Relaxed structures: TaNO

In TaNO, one N atom in 16 was replaced by P, As or Sb. All runs used one cell of 48 atoms, in which the atoms and the lattice relaxed.

TaNO (P21/c), relaxed in CAM-B3LYP:
{"group": "P2_1/c", "cell": {"a": 4.986, "b": 5.032, "c": 5.185, "beta": 99.65}, "sites": [["N", "4e", 0.0518, 0.244, 0.0221], ["O", "4e", 0.4384, 0.6758, 0.1513], ["Ta", "4e", 0.208, 0.5444, 0.7843]]}

As substituting for N in TaNO (P21/c), 1 in 16, relaxed in HSE06:
48
Lattice="4.1074 -5.1182 5.2286 -4.17 -5.027 -5.0883 5.8539 -4.965 -5.0973" pbc="T T T"
Ta 2.455 -9.73 -8.691
N 0.926 -8.826 -7.677
O 3.317 -9.197 -6.792
Ta 2.069 -7.982 -5.911
O 3.723 -11.695 -5.823
O -1.241 -6.634 -5.836
O 3.817 -6.597 -5.774
N 5.605 -8.711 -5.238
N 5.557 -13.853 -5.081
N 0.524 -8.913 -5.045
N 1.042 -6.267 -4.928
O 2.915 -8.488 -4.173
Ta 4.462 -12.439 -4.043
Ta -0.381 -7.308 -3.905
Ta 4.638 -7.247 -3.946
Ta 6.691 -9.632 -3.731
Ta 1.609 -4.799 -3.637
Ta 1.565 -9.913 -3.481
O -1.654 -5.898 -3.266
O 3.317 -5.924 -3.254
O 3.279 -11 -3.19
N 0.166 -3.712 -2.679
N 5.182 -8.769 -2.643
N 0.133 -8.769 -2.517
As 5.991 -11.497 -2.385
N 0.665 -6.314 -2.385
N 5.658 -6.315 -2.388
O 7.504 -9.118 -1.733
O 2.449 -4.142 -1.742
O 2.411 -9.223 -1.647
Ta -0.81 -5.277 -1.414
Ta 4.17 -5.273 -1.406
Ta 4.053 -10.346 -1.264
Ta 6.156 -7.802 -1.057
Ta 1.216 -2.696 -1.117
Ta 1.163 -7.765 -0.985
O 2.894 -6.713 -0.707
N 4.699 -8.896 -0.031
N 0.166 -6.233 0.124
N 0.252 -1.182 0.148
N 5.214 -6.314 0.192
O 2.082 -3.308 0.784
O 1.991 -8.465 0.913
O 6.985 -8.543 0.853
Ta 3.727 -7.37 1.181
O 2.582 -5.864 1.796
N 4.769 -6.366 2.786
Ta 3.288 -5.319 3.779

As substituting for N in TaNO (P21/c), 1 in 16, relaxed in r2SCAN:
48
Lattice="4.1168 -5.1258 5.2457 -4.177 -5.0348 -5.1073 5.8543 -4.975 -5.1063" pbc="T T T"
Ta 2.452 -9.75 -8.721
N 0.918 -8.843 -7.706
O 3.312 -9.216 -6.808
Ta 2.066 -7.998 -5.929
O -1.248 -6.642 -5.858
O 3.727 -11.715 -5.84
O 3.816 -6.607 -5.788
N 5.6 -8.726 -5.249
N 5.556 -13.876 -5.096
N 0.514 -8.926 -5.064
N 1.045 -6.278 -4.937
O 2.913 -8.501 -4.181
Ta 4.467 -12.462 -4.045
Ta -0.384 -7.32 -3.913
Ta 4.64 -7.261 -3.949
Ta 6.692 -9.652 -3.742
Ta 1.607 -4.808 -3.648
Ta 1.565 -9.931 -3.498
O -1.659 -5.909 -3.277
O 3.318 -5.936 -3.263
O 3.281 -11.018 -3.2
N 0.158 -3.72 -2.688
N 5.177 -8.784 -2.647
N 0.129 -8.782 -2.531
As 5.987 -11.51 -2.379
N 0.671 -6.324 -2.389
N 5.667 -6.327 -2.39
O 2.416 -9.235 -1.652
O 7.509 -9.135 -1.729
O 2.452 -4.148 -1.741
Ta -0.81 -5.286 -1.415
Ta 4.173 -5.281 -1.403
Ta 4.057 -10.357 -1.261
Ta 6.162 -7.813 -1.061
Ta 1.216 -2.702 -1.122
Ta 1.164 -7.778 -0.995
O 2.897 -6.723 -0.71
N 4.703 -8.906 -0.027
N 0.175 -6.245 0.125
N 0.259 -1.186 0.15
N 5.227 -6.326 0.196
O 2.083 -3.315 0.789
O 6.994 -8.558 0.861
O 1.997 -8.479 0.918
Ta 3.734 -7.381 1.192
O 2.58 -5.876 1.798
N 4.784 -6.375 2.799
Ta 3.297 -5.327 3.794

Sb substituting for N in TaNO (P21/c), 1 in 16, relaxed in HSE06 (doubtful: the result may have an error that comes from the set-up or the analysis):
48
Lattice="4.0961 -5.137 5.278 -4.2248 -5.0344 -5.0744 5.8584 -4.9073 -5.0882" pbc="T T T"
Ta 2.391 -9.625 -8.629
N 0.806 -8.844 -7.614
O 3.254 -9.178 -6.721
O 3.663 -11.679 -5.811
O -1.278 -6.622 -5.813
Ta 1.962 -8.022 -5.75
O 3.837 -6.47 -5.732
N 5.592 -8.613 -5.235
N 5.53 -13.793 -5.008
N 0.428 -8.946 -4.958
N 1.007 -6.29 -4.909
Ta 4.313 -12.433 -4.057
O 2.885 -8.488 -4.104
Ta 4.635 -7.173 -3.934
Ta -0.445 -7.29 -3.847
Ta 6.676 -9.517 -3.725
Ta 1.573 -4.792 -3.621
Ta 1.484 -9.936 -3.391
O -1.7 -5.868 -3.237
O 3.277 -5.92 -3.221
O 3.221 -10.995 -3.125
N 0.147 -3.682 -2.68
N 5.177 -8.736 -2.632
N 0.081 -8.745 -2.451
Sb 6.147 -11.618 -2.419
N 0.631 -6.295 -2.362
N 5.641 -6.293 -2.366
O 7.498 -9.068 -1.706
O 2.417 -4.131 -1.722
O 2.366 -9.239 -1.596
Ta -0.853 -5.255 -1.39
Ta 4.148 -5.262 -1.384
Ta 3.997 -10.377 -1.213
Ta 1.214 -2.668 -1.106
Ta 6.122 -7.788 -1.037
Ta 1.123 -7.743 -0.933
O 2.865 -6.721 -0.681
N 4.682 -8.924 -0.007
N 0.106 -6.212 0.141
N 5.217 -6.324 0.225
N 0.265 -1.144 0.184
O 2.077 -3.265 0.802
O 6.947 -8.572 0.888
O 1.977 -8.455 0.943
Ta 3.714 -7.372 1.206
O 2.627 -5.837 1.811
N 4.774 -6.362 2.847
Ta 3.296 -5.306 3.846
